Relaxed structures: BaLa2ZrO6

Films of BaLa2ZrO6 with (001) faces were cut to different thicknesses. Each has the bulk's composition, and bare surfaces. Indices refer to the conventional cell of the ordered crystal (P21/c). The in-plane lattice was held at the bulk's, and all atoms relaxed.

The (001) surface of BaLa2ZrO6 (P21/c), 6.0 Å film, relaxed in PBEsol (VASP):
20
Lattice="10.0911 0 0 0 5.5308 0 0 0 18.5414" pbc="T T F"
O 5.729 1.531 6.873
O 9.465 2.781 6.945
Ba 9.962 5.294 7.433
Zr 5.209 0.086 8.008
O 3.135 0.367 7.977
La 7.595 2.527 7.971
La 2.69 2.656 8.047
O 7.218 4.893 8.196
O 4.693 3.625 8.734
O 1.263 3.893 9.108
O 8.986 1.128 9.434
O 5.556 0.86 9.808
O 3.032 2.128 10.346
Zr 5.04 2.851 10.533
La 7.559 5.421 10.495
O 7.114 3.133 10.564
La 2.654 5.293 10.57
Ba 0.287 2.529 11.109
O 0.785 0.015 11.596
O 4.52 4.297 11.668

The (001) surface of BaLa2ZrO6 (P21/c), 9.0 Å film, relaxed in PBEsol (VASP):
30
Lattice="10.0911 0 0 0 5.5308 0 0 0 21.5442" pbc="T T F"
O 5.306 1.959 7
O 9.309 2.733 7.368
O 7.011 4.994 7.452
Ba 9.837 5.399 7.538
La 3.058 2.805 7.706
Zr 5.24 0.215 7.929
O 3.137 0.553 7.924
La 7.336 2.778 8.107
O 1.627 3.901 8.904
O 4.642 3.904 9.044
O 9.012 0.663 9.692
O 5.701 1.089 9.65
La 2.819 5.313 10.381
O 7.145 3.369 10.61
Ba 0.105 2.765 10.772
Zr 5.151 2.765 10.772
O 3.157 2.162 10.935
La 7.483 0.218 11.163
O 4.601 4.442 11.894
O 1.29 4.868 11.852
O 5.66 1.627 12.501
O 8.675 1.63 12.64
La 2.966 2.752 13.438
O 7.165 4.978 13.62
Zr 5.062 5.315 13.616
La 7.244 2.726 13.839
Ba 0.465 0.132 14.006
O 3.291 0.537 14.092
O 0.993 2.798 14.176
O 4.996 3.572 14.544

The (001) surface of BaLa2ZrO6 (P21/c), 12.0 Å film, relaxed in PBEsol (VASP):
40
Lattice="10.0911 0 0 0 5.5308 0 0 0 24.547" pbc="T T F"
O 5.272 1.941 6.981
O 7.02 5.035 7.397
Ba 9.854 5.389 7.646
O 9.298 2.541 7.723
La 3.108 2.772 7.725
Zr 5.249 0.217 7.991
O 3.168 0.527 7.975
La 7.199 2.853 8.07
O 1.685 3.876 8.889
O 4.69 3.909 9.074
O 5.825 1.109 9.652
O 9.368 0.109 9.993
La 2.809 5.229 10.43
Ba 10.003 2.812 10.503
O 7.187 3.337 10.484
O 3.283 2.044 10.913
Zr 5.215 2.768 10.864
La 7.55 0.126 11.227
O 1.544 4.299 11.99
O 4.619 4.416 11.984
O 8.811 1.533 12.557
O 5.735 1.651 12.563
La 2.805 2.892 13.32
O 7.071 4.809 13.634
Zr 5.14 0.003 13.683
Ba 0.352 0.047 14.044
O 3.168 0.571 14.063
La 7.546 2.463 14.117
O 0.987 2.875 14.554
O 4.53 3.874 14.895
O 5.665 1.144 15.473
O 8.669 1.111 15.658
La 3.156 0.088 16.477
Zr 5.106 2.982 16.556
O 7.187 3.292 16.572
La 7.247 0.006 16.822
O 1.056 5.306 16.824
Ba 0.501 2.624 16.901
O 3.334 2.27 17.15
O 5.082 4.706 17.566
